Relaxed structures: Fe2PtNi5

Biaxial strain was applied to Fe2PtNi5 in the (001) plane. Positive strain is tensile. The atoms and the rest of the lattice relaxed, so that the only stress is the imposed one.

Fe2PtNi5 (Cmmm), +0.5% biaxial strain in the (001) plane, spin-polarized, relaxed in PBEsol (VASP):
{"group": "Cmmm", "cell": {"a": 7.175, "b": 7.178, "c": 3.522}, "sites": [["Fe", "4g", 0.2386, 0, 0], ["Ni", "2d", 0, 0, 0.5], ["Ni", "4f", 0.25, 0.25, 0.5], ["Ni", "4i", 0, 0.2422, 0], ["Pt", "2c", 0, 0.5, 0.5]]}

Fe2PtNi5 (Cmmm), +1% biaxial strain in the (001) plane, spin-polarized, relaxed in PBEsol (VASP):
{"group": "Cmmm", "cell": {"a": 7.211, "b": 7.213, "c": 3.501}, "sites": [["Fe", "4g", 0.2384, 0, 0], ["Ni", "2d", 0, 0, 0.5], ["Ni", "4f", 0.25, 0.25, 0.5], ["Ni", "4i", 0, 0.2419, 0], ["Pt", "2c", 0, 0.5, 0.5]]}

Fe2PtNi5 (Cmmm), +1.5% biaxial strain in the (001) plane, spin-polarized, relaxed in PBEsol (VASP):
{"group": "Cmmm", "cell": {"a": 7.247, "b": 7.249, "c": 3.48}, "sites": [["Fe", "4g", 0.2381, 0, 0], ["Ni", "2d", 0, 0, 0.5], ["Ni", "4f", 0.25, 0.25, 0.5], ["Ni", "4i", 0, 0.2415, 0], ["Pt", "2c", 0, 0.5, 0.5]]}

Fe2PtNi5 (Cmmm), +1.5% biaxial strain in the (001) plane, other dimensions held, spin-polarized, relaxed in PBEsol (VASP):
{"group": "Cmmm", "cell": {"a": 7.247, "b": 7.249, "c": 3.544}, "sites": [["Fe", "4g", 0.2387, 0, 0], ["Ni", "2d", 0, 0, 0.5], ["Ni", "4f", 0.25, 0.25, 0.5], ["Ni", "4i", 0, 0.2421, 0], ["Pt", "2c", 0, 0.5, 0.5]]}
